Crystal record: Ni6IrPt (P4/mmm)

This crystal was built from Rh3Pt (I4/mmm) by making a 1 + 1 superlattice of Pt and Ir (001) planes, then replacing Rh by Ni.

How was it computed?
VASP relaxed the cell in r2SCAN, with PBE PAW potentials (Ni, Ir, Pt), a 450 eV cutoff, Gaussian smearing of 0.1 eV. That geometry also served for PBEsol+SOC (VASP). A copy was also relaxed with PBEsol (VASP).

Computing times, on virtual CPUs of a shared Intel Xeon server
Method | k-points | One run
r2SCAN (VASP) | 10×10×5 | not given
PBEsol (VASP) | 10×10×5 | not given
PBEsol+SOC (VASP) | 10×10×5 | not given
TM (VASP) | 10×10×5 | not given
PBEsol+DMFT (w2dynamics) | 12×12×6 | 24 min on 8 CPUs
One run is the wall time to compute the 8-atom cell from scratch, at fixed geometry with those k-points, plus any analysis of its bands, orbitals and charges, which differs between methods. DMFT's k-points and times are for primitive cells, which can have fewer atoms, and one run covers its bands and all the iterations of its loop.

r2SCAN tends to overstate a metal's moments. The density of states is a broadened average over interpolated bands, and can be 20% or more from the value at the Fermi level itself. Bulk Ni6IrPt was computed with parallel spins. At its relaxed geometry under PBEsol, the lower of two antiparallel starts ends within 15 meV per magnetic atom, so the true order is left open. That test may not hold for r2SCAN, which finds much larger moments.

What does the calculation predict?
Property | r2SCAN | PBEsol | PBEsol+SOC
Formation energy (eV/atom) | −0.043 | −0.020 | n/a
Spin moment per atom (μB) | 0.77 | 0.43 | 0.41
Volume per atom (Å³) | 11.77 | 11.48 | n/a
Density of states at E_F (states/eV per atom) | 1.09 | 1.70 | 1.68

It has no band gap in r2SCAN, and the states at the Fermi level are mainly Ni d. Dynamical mean-field theory (PBEsol+DMFT in w2dynamics; U = 8.5 eV and J = 0.93 eV on Ni d) describes the paramagnet at 600 K. Such results depend on U and J. The paramagnet is a Fermi liquid. It has a mass enhancement of 1.7 and no large unscreened d moment.

What is known of its stability?
At 0 K, the machine-learned potential SevenNet-l3i5 finds no imaginary vibration in a supercell of 32 atoms.

Where are the atoms?
The crystal is tetragonal (P4/mmm). Its primitive cell in POSCAR format:
Ni6IrPt
1.0
0 -3.6151 0
-3.6151 0 0
0 0 -7.2068
Ni Ir Pt
6 1 1
Direct
0 0 0
0.5 0.5 0.5
0.5 0 0.7529
0 0.5 0.2471
0 0.5 0.7529
0.5 0 0.2471
0.5 0.5 0
0 0 0.5